Crystal record: MnPd3B2C2 (P-6m2)

MnPd3B2C2 was built from MnRh3B2C2 (P-6m2; itself made from RhB by substitution) by replacing Rh by Pd.

VASP relaxed the cell in LDA, with PBE PAW potentials (B, C, Mn_pv, Pd), a 520 eV cutoff, Gaussian smearing of 0.1 eV. A copy was also relaxed with the machine-learned potential SevenNet-l3i5.

Computing times, on virtual CPUs of a shared server
Method | k-points | One run
LDA (VASP) | 13×13×4 | 3.7 min on 2 CPUs
SevenNet-l3i5 | n/a | under 1 s on 1 CPU
One run is the wall time to compute the 8-atom cell from scratch, at fixed geometry with those k-points, plus any analysis of its bands, orbitals and charges, which differs between methods.

A machine-learned potential finds that this structure, once disturbed, distorts and gains at least 150 meV per atom. The density of states is a broadened average over interpolated bands, and can be 20% or more from the value at the Fermi level itself. The formation energy's elemental references include diamond-cubic C and antiferromagnetic fcc Mn. Bulk MnPd3B2C2 was computed with parallel spins. At its relaxed geometry under LDA, one antiparallel start ends about 45 meV per magnetic atom higher, and no other order was tried.

The crystal is hexagonal, P-6m2 (No. 187), with a = 3.324 Å, c = 8.300 Å. Its sites are B 2g (0, 0, 0.382); C 2g (0, 0, 0.085); Mn 1e (2/3, 1/3, 0); Pd 2h (1/3, 2/3, 0.248), 1f (2/3, 1/3, 1/2).

Property | LDA | SevenNet-l3i5
Formation energy (eV/atom) | 0.444 | 0.335
Spin moment per atom (μB) | 0.19 | n/a
Volume per atom (Å³) | 9.93 | 10.78
Density of states at E_F (states/eV per atom) | 0.36 | n/a

It has no band gap in LDA, and the states at the Fermi level are mainly Mn d and Pd d.

At 0 K, SevenNet-l3i5 finds it unstable, with imaginary vibration at the zone centre (down to 61i cm⁻¹). In LDA it is unstable against its elements.